Orthorhombic Pb2HfTiS6 from first principles

This crystal was derived from Pb2ZrTiS6 (Amm2; itself made from PbZrO3 by substitution) by replacing Zr by Hf.

GPAW relaxed the cell in PBEsol, with GPAW's PBE PAW data sets, plane waves to 550 eV, Gaussian smearing of 0.02 eV. That geometry also served for G0W0@PBE (VASP). A copy was also relaxed with the machine-learned potential PET-OMat-S.

Computing times, on virtual CPUs of a shared server
Method | k-points | One run
PBEsol (GPAW) | 3×5×5 | 2.7 min on 2 CPUs
rSCAN (VASP) | 3×5×5 | not given
HSE06 (VASP) | 2×3×3 | not given
G0W0@PBE (VASP) | 1×2×2 | not given
PET-OMat-S | n/a | under 1 s on 1 CPU
One run is the wall time to compute the 10-atom cell from scratch, at fixed geometry with those k-points, plus any analysis of its bands, orbitals and charges, which differs between methods.

A machine-learned potential finds that this structure, once disturbed, distorts and gains at least 71 meV per atom. The G0W0@PBE gap is rough, as its k-mesh is coarse. Spin-orbit coupling is left out of the properties listed below, though the crystal holds Pb. The formation energy's elemental references include the S8 molecule.

The crystal is orthorhombic (Amm2). Its primitive cell in extended XYZ format, in Å:
10
Lattice="9.5763 0 0 0 3.4005 3.6154 0 -3.4005 3.6154" pbc="T T T"
S 0 -1.773 2.158
S 0 1.773 2.158
S 7.262 0 4.033
S 4.788 -1.803 2.229
S 4.788 1.803 2.229
S 2.314 0 4.033
Ti 0 0 3.545
Hf 4.788 0 3.843
Pb 7.223 0 6.737
Pb 2.354 0 6.737

At 0 K, PET-OMat-S finds it unstable, with imaginary vibration at the zone centre (down to 29i cm⁻¹).

Property | Method and value
Band gap (eV) | PBEsol gives 0.48, G0W0@PBE gives 1.42
Formation energy (eV/atom) | PBEsol gives −0.958, PET-OMat-S gives −0.942
Volume per atom (Å³) | PBEsol gives 23.55, PET-OMat-S gives 24.70
Harmonic-mean electron mass (m_e) | PBEsol gives 0.444
Harmonic-mean hole mass (m_e) | PBEsol gives 0.60

In PBEsol the gap is indirect; the valence edge is mainly S p; the conduction edge is mainly Ti d and Hf d.